Relaxed structures: AgInTe2

Hydrostatic pressure was applied to AgInTe2. The atoms and the lattice relaxed at each pressure.

AgInTe2 (P-4m2), at 0.5 GPa, relaxed in PBE (GPAW):
{"group": "P-4m2", "cell": {"a": 4.572, "c": 6.56}, "sites": [["Ag", "1a", 0, 0, 0], ["In", "1c", 0.5, 0.5, 0.5], ["Te", "2g", 0, 0.5, 0.241]]}

AgInTe2 (P-4m2), at 1 GPa, relaxed in PBE (GPAW):
{"group": "P-4m2", "cell": {"a": 4.554, "c": 6.533}, "sites": [["Ag", "1a", 0, 0, 0], ["In", "1c", 0.5, 0.5, 0.5], ["Te", "2g", 0, 0.5, 0.2408]]}

AgInTe2 (P-4m2), at 1.5 GPa, relaxed in PBE (GPAW):
{"group": "P-4m2", "cell": {"a": 4.536, "c": 6.509}, "sites": [["Ag", "1a", 0, 0, 0], ["In", "1c", 0.5, 0.5, 0.5], ["Te", "2g", 0, 0.5, 0.2405]]}
